Relaxed structures: TiTe

In TiTe, a fraction x of the Te atoms was replaced by Se. Every composition used one cell of 12 atoms with 6 of these sites, and the atoms and the lattice relaxed.

TiTe (P4/nmm), relaxed in r2SCAN+D3(BJ) (VASP):
{"group": "P4/nmm", "origin": 2, "cell": {"a": 3.563, "c": 7.005}, "sites": [["Te", "2c", 0.25, 0.25, 0.2896], ["Ti", "2c", 0.25, 0.25, 0.8851]]}

TiTe (started in P4/nmm), relaxed in rev-vdW-DF2 (VASP) (doubtful: it relaxed to a cell whose proportions differ from the given one's by over 8%):
{"group": "Cmme", "cell": {"a": 5.044, "b": 5.045, "c": 6.99}, "sites": [["Te", "4g", 0, 0.25, 0.708], ["Ti", "4g", 0, 0.25, 0.1139]]}

Ti3TeSe2 (C2/m), relaxed in rev-vdW-DF2 (VASP) (doubtful: it relaxed to a cell whose proportions differ from the given one's by over 8%):
{"group": "C2/m", "cell": {"a": 14.62, "b": 4.864, "c": 6.715, "beta": 90.7}, "sites": [["Se", "4i", 0.0816, 0, 0.7331], ["Se", "4i", 0.2478, 0.5, 0.7308], ["Te", "4i", 0.087, 0.5, 0.3178], ["Ti", "4i", 0.084, 0.5, 0.883], ["Ti", "4i", 0.084, 0, 0.1253], ["Ti", "4i", 0.2454, 0, 0.8764]]}

Ti6TeSe5 (Cmm2), relaxed in rev-vdW-DF2 (VASP) (doubtful: it relaxed to a cell whose proportions differ from the given one's by over 8%):
{"group": "Cmm2", "cell": {"a": 4.833, "b": 14.504, "c": 6.511}, "sites": [["Se", "2b", 0, 0.5, 0.7189], ["Se", "4e", 0, 0.1677, 0.7153], ["Se", "4e", 0, 0.333, 0.2763], ["Te", "2a", 0, 0, 0.3236], ["Ti", "2a", 0, 0, 0.8711], ["Ti", "2b", 0, 0.5, 0.1235], ["Ti", "4e", 0, 0.169, 0.1226], ["Ti", "4e", 0, 0.334, 0.8672]]}

TiSe (Cmme), relaxed in r2SCAN+D3(BJ) (VASP):
{"group": "Cmme", "cell": {"a": 4.786, "b": 4.787, "c": 6.311}, "sites": [["Se", "4g", 0, 0.25, 0.2888], ["Ti", "4g", 0, 0.25, 0.8667]]}

TiSe (started in Cmme), relaxed in rev-vdW-DF2 (VASP) (doubtful: it relaxed to a cell whose proportions differ from the given one's by over 8%):
{"group": "P4/nmm", "origin": 2, "cell": {"a": 3.392, "c": 6.314}, "sites": [["Se", "2c", 0.25, 0.25, 0.2906], ["Ti", "2c", 0.25, 0.25, 0.8675]]}
